Relaxed structures: AlVO4

Biaxial strain was applied to AlVO4 in the (001) plane. Positive strain is tensile. The atoms and the rest of the lattice relaxed, so that the only stress is the imposed one.

AlVO4 (F-43m), relaxed in BLYP+U (our DFT code):
{"group": "F-43m", "cell": {"a": 8.053}, "sites": [["Al", "4a", 0, 0, 0], ["O", "16e", 0.1265, 0.1265, 0.1265], ["V", "4c", 0.25, 0.25, 0.25]]}

AlVO4 (F-43m), relaxed in MS2 (GPAW):
{"group": "F-43m", "cell": {"a": 7.98}, "sites": [["Al", "4a", 0, 0, 0], ["O", "16e", 0.1269, 0.1269, 0.8731], ["V", "4d", 0.25, 0.25, 0.75]]}

AlVO4 (F-43m), -2% biaxial strain in the (001) plane, relaxed in HSE06 (our DFT code):
{"group": "I-4m2", "cell": {"a": 5.491, "c": 8.157}, "sites": [["Al", "2a", 0, 0, 0], ["O", "8i", 0, 0.2525, 0.8714], ["V", "2d", 0, 0.5, 0.75]]}

AlVO4 (F-43m), -2% biaxial strain in the (001) plane, relaxed in PBEsol (GPAW):
{"group": "I-4m2", "cell": {"a": 5.533, "c": 8.222}, "sites": [["Al", "2a", 0, 0, 0], ["O", "8i", 0, 0.2524, 0.8713], ["V", "2d", 0, 0.5, 0.75]]}

AlVO4 (F-43m), -2% biaxial strain in the (001) plane, relaxed in r2SCAN (our DFT code):
{"group": "I-4m2", "cell": {"a": 5.509, "c": 8.185}, "sites": [["Al", "2a", 0, 0, 0], ["O", "8i", 0, 0.2517, 0.8719], ["V", "2d", 0, 0.5, 0.75]]}

AlVO4 (F-43m), -2% biaxial strain in the (001) plane, relaxed in BLYP+U (our DFT code):
{"group": "I-4m2", "cell": {"a": 5.581, "c": 8.287}, "sites": [["Al", "2a", 0, 0, 0], ["O", "8i", 0, 0.2513, 0.8722], ["V", "2d", 0, 0.5, 0.75]]}

AlVO4 (F-43m), -2% biaxial strain in the (001) plane, relaxed in MS2 (GPAW):
{"group": "I-4m2", "cell": {"a": 5.53, "c": 8.216}, "sites": [["Al", "2a", 0, 0, 0], ["O", "8i", 0, 0.2519, 0.8716], ["V", "2d", 0, 0.5, 0.75]]}

AlVO4 (F-43m), -2% biaxial strain in the (001) plane, relaxed in r2SCAN-L (VASP):
{"group": "I-4m2", "cell": {"a": 5.519, "c": 8.202}, "sites": [["Al", "2a", 0, 0, 0], ["O", "8i", 0, 0.251, 0.8724], ["V", "2d", 0, 0.5, 0.75]]}

AlVO4 (F-43m), -2% biaxial strain in the (001) plane, relaxed in LDA (CP2K):
{"group": "I-4m2", "cell": {"a": 5.48, "c": 8.147}, "sites": [["Al", "2a", 0, 0, 0], ["O", "8i", 0, 0.2512, 0.8717], ["V", "2d", 0, 0.5, 0.75]]}

AlVO4 (F-43m), -1% biaxial strain in the (001) plane, relaxed in HSE06 (our DFT code):
{"group": "I-4m2", "cell": {"a": 5.547, "c": 8.041}, "sites": [["Al", "2a", 0, 0, 0], ["O", "8i", 0, 0.2534, 0.8721], ["V", "2d", 0, 0.5, 0.75]]}

AlVO4 (F-43m), -1% biaxial strain in the (001) plane, relaxed in PBEsol (GPAW):
{"group": "I-4m2", "cell": {"a": 5.589, "c": 8.104}, "sites": [["Al", "2a", 0, 0, 0], ["O", "8i", 0, 0.2534, 0.872], ["V", "2d", 0, 0.5, 0.75]]}

AlVO4 (F-43m), -1% biaxial strain in the (001) plane, relaxed in r2SCAN (our DFT code):
{"group": "I-4m2", "cell": {"a": 5.565, "c": 8.068}, "sites": [["Al", "2a", 0, 0, 0], ["O", "8i", 0, 0.2526, 0.8725], ["V", "2d", 0, 0.5, 0.75]]}

AlVO4 (F-43m), -1% biaxial strain in the (001) plane, relaxed in BLYP+U (our DFT code):
{"group": "I-4m2", "cell": {"a": 5.638, "c": 8.172}, "sites": [["Al", "2a", 0, 0, 0], ["O", "8i", 0, 0.2522, 0.8728], ["V", "2d", 0, 0.5, 0.75]]}

AlVO4 (F-43m), -1% biaxial strain in the (001) plane, relaxed in MS2 (GPAW):
{"group": "I-4m2", "cell": {"a": 5.586, "c": 8.099}, "sites": [["Al", "2a", 0, 0, 0], ["O", "8i", 0, 0.2529, 0.8723], ["V", "2d", 0, 0.5, 0.75]]}

AlVO4 (F-43m), -1% biaxial strain in the (001) plane, relaxed in r2SCAN-L (VASP):
{"group": "I-4m2", "cell": {"a": 5.575, "c": 8.084}, "sites": [["Al", "2a", 0, 0, 0], ["O", "8i", 0, 0.2518, 0.873], ["V", "2d", 0, 0.5, 0.75]]}

AlVO4 (F-43m), -1% biaxial strain in the (001) plane, relaxed in LDA (CP2K):
{"group": "I-4m2", "cell": {"a": 5.536, "c": 8.029}, "sites": [["Al", "2a", 0, 0, 0], ["O", "8i", 0, 0.2522, 0.8725], ["V", "2d", 0, 0.5, 0.75]]}

AlVO4 (F-43m), +1% biaxial strain in the (001) plane, relaxed in HSE06 (our DFT code):
{"group": "I-4m2", "cell": {"a": 5.659, "c": 7.803}, "sites": [["Al", "2a", 0, 0, 0], ["O", "8i", 0, 0.2553, 0.8736], ["V", "2d", 0, 0.5, 0.75]]}

AlVO4 (F-43m), +1% biaxial strain in the (001) plane, relaxed in PBEsol (GPAW):
{"group": "I-4m2", "cell": {"a": 5.702, "c": 7.861}, "sites": [["Al", "2a", 0, 0, 0], ["O", "8i", 0, 0.2554, 0.8737], ["V", "2d", 0, 0.5, 0.75]]}

AlVO4 (F-43m), +1% biaxial strain in the (001) plane, relaxed in r2SCAN (our DFT code):
{"group": "I-4m2", "cell": {"a": 5.678, "c": 7.83}, "sites": [["Al", "2a", 0, 0, 0], ["O", "8i", 0, 0.2544, 0.8741], ["V", "2d", 0, 0.5, 0.75]]}

AlVO4 (F-43m), +1% biaxial strain in the (001) plane, relaxed in BLYP+U (our DFT code):
{"group": "I-4m2", "cell": {"a": 5.751, "c": 7.934}, "sites": [["Al", "2a", 0, 0, 0], ["O", "8i", 0, 0.2539, 0.8742], ["V", "2d", 0, 0.5, 0.75]]}

AlVO4 (F-43m), +1% biaxial strain in the (001) plane, relaxed in MS2 (GPAW):
{"group": "I-4m2", "cell": {"a": 5.699, "c": 7.858}, "sites": [["Al", "2a", 0, 0, 0], ["O", "8i", 0, 0.2548, 0.8739], ["V", "2d", 0, 0.5, 0.75]]}

AlVO4 (F-43m), +1% biaxial strain in the (001) plane, relaxed in r2SCAN-L (VASP):
{"group": "I-4m2", "cell": {"a": 5.688, "c": 7.842}, "sites": [["Al", "2a", 0, 0, 0], ["O", "8i", 0, 0.2535, 0.8745], ["V", "2d", 0, 0.5, 0.75]]}

AlVO4 (F-43m), +1% biaxial strain in the (001) plane, relaxed in LDA (CP2K):
{"group": "I-4m2", "cell": {"a": 5.648, "c": 7.785}, "sites": [["Al", "2a", 0, 0, 0], ["O", "8i", 0, 0.2544, 0.8743], ["V", "2d", 0, 0.5, 0.75]]}

AlVO4 (F-43m), +2% biaxial strain in the (001) plane, relaxed in HSE06 (our DFT code):
{"group": "I-4m2", "cell": {"a": 5.715, "c": 7.681}, "sites": [["Al", "2a", 0, 0, 0], ["O", "8i", 0, 0.2563, 0.8745], ["V", "2d", 0, 0.5, 0.75]]}

AlVO4 (F-43m), +2% biaxial strain in the (001) plane, relaxed in PBEsol (GPAW):
{"group": "I-4m2", "cell": {"a": 5.758, "c": 7.737}, "sites": [["Al", "2a", 0, 0, 0], ["O", "8i", 0, 0.2564, 0.8747], ["V", "2d", 0, 0.5, 0.75]]}

AlVO4 (F-43m), +2% biaxial strain in the (001) plane, relaxed in r2SCAN (our DFT code):
{"group": "I-4m2", "cell": {"a": 5.734, "c": 7.707}, "sites": [["Al", "2a", 0, 0, 0], ["O", "8i", 0, 0.2553, 0.8749], ["V", "2d", 0, 0.5, 0.75]]}

AlVO4 (F-43m), +2% biaxial strain in the (001) plane, relaxed in BLYP+U (our DFT code):
{"group": "I-4m2", "cell": {"a": 5.808, "c": 7.812}, "sites": [["Al", "2a", 0, 0, 0], ["O", "8i", 0, 0.2547, 0.875], ["V", "2d", 0, 0.5, 0.75]]}

AlVO4 (F-43m), +2% biaxial strain in the (001) plane, relaxed in MS2 (GPAW):
{"group": "I-4m2", "cell": {"a": 5.756, "c": 7.734}, "sites": [["Al", "2a", 0, 0, 0], ["O", "8i", 0, 0.2557, 0.8748], ["V", "2d", 0, 0.5, 0.75]]}

AlVO4 (F-43m), +2% biaxial strain in the (001) plane, relaxed in r2SCAN-L (VASP):
{"group": "I-4m2", "cell": {"a": 5.744, "c": 7.717}, "sites": [["Al", "2a", 0, 0, 0], ["O", "8i", 0, 0.2544, 0.8753], ["V", "2d", 0, 0.5, 0.75]]}

AlVO4 (F-43m), +2% biaxial strain in the (001) plane, relaxed in LDA (CP2K):
{"group": "I-4m2", "cell": {"a": 5.704, "c": 7.66}, "sites": [["Al", "2a", 0, 0, 0], ["O", "8i", 0, 0.2554, 0.8753], ["V", "2d", 0, 0.5, 0.75]]}

AlVO4 (F-43m), +2% biaxial strain in the (001) plane, other dimensions held, relaxed in HSE06 (our DFT code):
{"group": "I-4m2", "cell": {"a": 5.715, "c": 7.923}, "sites": [["Al", "2a", 0, 0, 0], ["O", "8i", 0, 0.2559, 0.873], ["V", "2d", 0, 0.5, 0.75]]}

AlVO4 (F-43m), +2% biaxial strain in the (001) plane, other dimensions held, relaxed in PBEsol (GPAW):
{"group": "I-4m2", "cell": {"a": 5.758, "c": 7.984}, "sites": [["Al", "2a", 0, 0, 0], ["O", "8i", 0, 0.2558, 0.8731], ["V", "2d", 0, 0.5, 0.75]]}

AlVO4 (F-43m), +2% biaxial strain in the (001) plane, other dimensions held, relaxed in r2SCAN (our DFT code):
{"group": "I-4m2", "cell": {"a": 5.734, "c": 7.95}, "sites": [["Al", "2a", 0, 0, 0], ["O", "8i", 0, 0.255, 0.8734], ["V", "2d", 0, 0.5, 0.75]]}

AlVO4 (F-43m), +2% biaxial strain in the (001) plane, other dimensions held, relaxed in BLYP+U (our DFT code):
{"group": "I-4m2", "cell": {"a": 5.808, "c": 8.053}, "sites": [["Al", "2a", 0, 0, 0], ["O", "8i", 0, 0.2544, 0.8737], ["V", "2d", 0, 0.5, 0.75]]}

AlVO4 (F-43m), +2% biaxial strain in the (001) plane, other dimensions held, relaxed in MS2 (GPAW):
{"group": "I-4m2", "cell": {"a": 5.756, "c": 7.98}, "sites": [["Al", "2a", 0, 0, 0], ["O", "8i", 0, 0.2552, 0.8733], ["V", "2d", 0, 0.5, 0.75]]}

AlVO4 (F-43m), +2% biaxial strain in the (001) plane, other dimensions held, relaxed in r2SCAN-L (VASP):
{"group": "I-4m2", "cell": {"a": 5.744, "c": 7.964}, "sites": [["Al", "2a", 0, 0, 0], ["O", "8i", 0, 0.254, 0.8738], ["V", "2d", 0, 0.5, 0.75]]}

AlVO4 (F-43m), +2% biaxial strain in the (001) plane, other dimensions held, relaxed in LDA (CP2K):
{"group": "I-4m2", "cell": {"a": 5.704, "c": 7.908}, "sites": [["Al", "2a", 0, 0, 0], ["O", "8i", 0, 0.255, 0.8736], ["V", "2d", 0, 0.5, 0.75]]}
